Tetragonal Ta3CrMo2 from first principles

Ta3CrMo2 was built from Ta3WMo2 (P4/mmm) by replacing W by Cr.

Method
Our DFT code relaxed the cell in r2SCAN, with our DFT code's soft PAW datasets, plane waves to 500 eV, Gaussian smearing of 0.1 eV. A copy was also relaxed with the hybrid HSE06 (our DFT code), PBEsol (our DFT code) and the machine-learned potential PET-OMat-S.

Computing times, on virtual CPUs of a shared AMD EPYC server
Method | k-points | One run
r2SCAN (our DFT code) | 12×12×4 | 68 s on 1 CPU
PBEsol (our DFT code) | 12×12×4 | 30 s on 1 CPU
r2SCAN+rVV10 (VASP) | 12×12×4 | not given
MS-B86bl (VASP) | 12×12×4 | not given
HSE06 (our DFT code) | 10×10×3 | 46 s on 4 CPUs
PET-OMat-S | n/a | under 1 s on 1 CPU
One run is the wall time to compute the 6-atom cell from scratch, at fixed geometry with those k-points, plus any analysis of its bands, orbitals and charges, which differs between methods.

The properties listed below are for a state with no moment on Cr. HSE06 tends to make a metal's bands too wide and its moments too large, so a GGA is often nearer to measurement. The density of states is a broadened average over interpolated bands, and can be 20% or more from the value at the Fermi level itself.

Structure
Tetragonal, P4/mmm (No. 123), with a = 3.176 Å, c = 9.510 Å
Mo 2h (1/2, 1/2, 0.170)
Ta 1a (0, 0, 0), 2g (0, 0, 0.341)
Cr 1d (1/2, 1/2, 1/2)

Properties
Property | Method and value
Formation energy (eV/atom) | r2SCAN gives −0.079, HSE06 gives 0.033, PBEsol gives −0.116, PET-OMat-S gives −0.111
Volume per atom (Å³) | r2SCAN gives 15.99, HSE06 gives 15.90, PBEsol gives 15.68, PET-OMat-S gives 16.21
Bulk modulus (GPa) | PBEsol gives 242, PET-OMat-S gives 218
Density of states at E_F (states/eV per atom) | r2SCAN gives 0.81, HSE06 gives 0.70, PBEsol gives 0.77
Shear modulus (GPa) | PBEsol gives 76, PET-OMat-S gives 58
Debye temperature from elasticity (K) | PBEsol gives 314, PET-OMat-S gives 276
Highest phonon at Γ (cm⁻¹) | r2SCAN gives 269, HSE06 gives 279, PBEsol gives 268, PET-OMat-S gives 255

It has no band gap in r2SCAN, and the states at the Fermi level are mainly Mo d, Cr d and Ta d. It has none in HSE06 either.

Stability
At 0 K, r2SCAN finds no imaginary vibration at the zone centre.